Relaxed structures: MgCd2S3

Biaxial strain was applied to MgCd2S3 in the (10-10) plane. Positive strain is tensile. The atoms and the rest of the lattice relaxed, so that the only stress is the imposed one.

MgCd2S3 (P63mc), -2% biaxial strain in the (10-10) plane, relaxed in r2SCAN (VASP):
{"group": "Cmc2_1", "cell": {"a": 4.034, "b": 7.291, "c": 19.636}, "sites": [["Cd", "4a", 0, 0.3335, 0.1686], ["Cd", "4a", 0, 0.3336, 0.497], ["Mg", "4a", 0, 0.3333, 0.831], ["S", "4a", 0, 0.3388, 0.2977], ["S", "4a", 0, 0.3397, 0.9547], ["S", "4a", 0, 0.3397, 0.6261]]}

MgCd2S3 (P63mc), -2% biaxial strain in the (10-10) plane, relaxed in PBE (VASP):
{"group": "Cmc2_1", "cell": {"a": 4.066, "b": 7.34, "c": 19.775}, "sites": [["Cd", "4a", 0, 0.3334, 0.497], ["Cd", "4a", 0, 0.3335, 0.1687], ["Mg", "4a", 0, 0.3328, 0.8309], ["S", "4a", 0, 0.3389, 0.2977], ["S", "4a", 0, 0.3394, 0.6261], ["S", "4a", 0, 0.3395, 0.9546]]}

MgCd2S3 (P63mc), -1% biaxial strain in the (10-10) plane, relaxed in r2SCAN (VASP):
{"group": "Cmc2_1", "cell": {"a": 4.075, "b": 7.21, "c": 19.837}, "sites": [["Cd", "4a", 0, 0.3335, 0.4975], ["Cd", "4a", 0, 0.3335, 0.1689], ["Mg", "4a", 0, 0.3333, 0.8314], ["S", "4a", 0, 0.3361, 0.2972], ["S", "4a", 0, 0.3365, 0.6256], ["S", "4a", 0, 0.3365, 0.9543]]}

MgCd2S3 (P63mc), +1% biaxial strain in the (10-10) plane, relaxed in r2SCAN (VASP):
{"group": "Cmc2_1", "cell": {"a": 4.157, "b": 7.051, "c": 20.237}, "sites": [["Cd", "4a", 0, 0.3331, 0.3304], ["Cd", "4a", 0, 0.3332, 0.0016], ["Mg", "4a", 0, 0.3334, 0.6678], ["S", "4a", 0, 0.3301, 0.5463], ["S", "4a", 0, 0.3302, 0.8751], ["S", "4a", 0, 0.3305, 0.2038]]}

MgCd2S3 (P63mc), +2% biaxial strain in the (10-10) plane, relaxed in r2SCAN (VASP):
{"group": "Cmc2_1", "cell": {"a": 4.199, "b": 6.974, "c": 20.438}, "sites": [["Cd", "4a", 0, 0.3329, 0.3301], ["Cd", "4a", 0, 0.333, 0.0012], ["Mg", "4a", 0, 0.3335, 0.6674], ["S", "4a", 0, 0.3269, 0.5465], ["S", "4a", 0, 0.327, 0.8755], ["S", "4a", 0, 0.3276, 0.2043]]}

MgCd2S3 (P63mc), +2% biaxial strain in the (10-10) plane, other dimensions held, relaxed in r2SCAN (VASP):
{"group": "Cmc2_1", "cell": {"a": 4.199, "b": 7.129, "c": 20.438}, "sites": [["Cd", "4a", 0, 0.333, 0.0016], ["Cd", "4a", 0, 0.3332, 0.3307], ["Mg", "4a", 0, 0.3334, 0.6677], ["S", "4a", 0, 0.3304, 0.875], ["S", "4a", 0, 0.3306, 0.546], ["S", "4a", 0, 0.3309, 0.204]]}
